CdInGaGeN4 (I-4)

This crystal was built from CdIn2GeN4 (I-42m) by replacing 50% of the In by Ga in an ordered pattern.

Structure relaxed by r2SCAN in the program VASP. Also run on that structure: G0W0@PBEsol (VASP). Relaxed separately: PBEsol (VASP).

Computing times, on virtual CPUs of a shared Intel Xeon server
Method | k-points | One run
r2SCAN (VASP) | 7×7×7 | 5.3 min on 1 CPU
PBEsol (VASP) | 7×7×7 | 2 min on 1 CPU
rSCAN (VASP) | 7×7×7 | 4.4 min on 2 CPUs
HSE06 (VASP) | 3×3×3 | 2.3 min on 12 CPUs
HSEsol (VASP) | 3×3×3 | 2.5 min on 16 CPUs
G0W0@PBEsol (VASP) | 4×4×4 | 62 min on 16 CPUs
evGW0@PBEsol (VASP) | 3×3×3 | 14 min on 16 CPUs
One run is the wall time to compute the 8-atom cell from scratch, at fixed geometry with those k-points, plus any analysis of its bands, orbitals and charges, which differs between methods. Semilocal runs correct the energies, forces and stresses of HSE06 (VASP) and HSEsol (VASP) for a coarse k-mesh, and a single run's time leaves them out.

The G0W0@PBEsol gap is rough, as its basis and k-mesh aren't fully converged.

Property | Method and value
Band gap (eV) | r2SCAN gives 0.94, G0W0@PBEsol gives 1.39, PBEsol gives 0.59
Formation energy (eV/atom) | r2SCAN gives −0.243, PBEsol gives −0.198
Volume per atom (Å³) | r2SCAN gives 13.25, PBEsol gives 13.14
Bulk modulus (GPa) | r2SCAN gives 165, PBEsol gives 160

In r2SCAN the gap is direct; the valence edge is mainly N p. The self-consistent evGW0@PBEsol in the program VASP gives a band gap of 1.43 eV. VdW-DF2 in the program VASP disagrees on the formation energy, giving 0.021 eV/atom. The hybrid HSEsol in the program VASP disagrees on the band gap, giving 1.84 eV.

At 0 K, PBEsol finds no imaginary vibration at the zone centre. Its r2SCAN energy of mixing from CdIn2GeN4 and CdGa2GeN4 in the I-42m structure is −7 meV/atom.

The crystal is tetragonal (I-4). Its primitive cell in fractional coordinates:
a, b, c = 5.658, 5.658, 5.658 Å; α, β, γ = 129.18°, 129.18°, 74.72°
N 0.1764 0.6087 0.0363
N 0.3913 0.4277 0.5678
N 0.5723 0.1401 0.9637
N 0.8599 0.8236 0.4322
Ge 0.5 0.5 0
Cd 0 0 0
Ga 0.25 0.75 0.5
In 0.75 0.25 0.5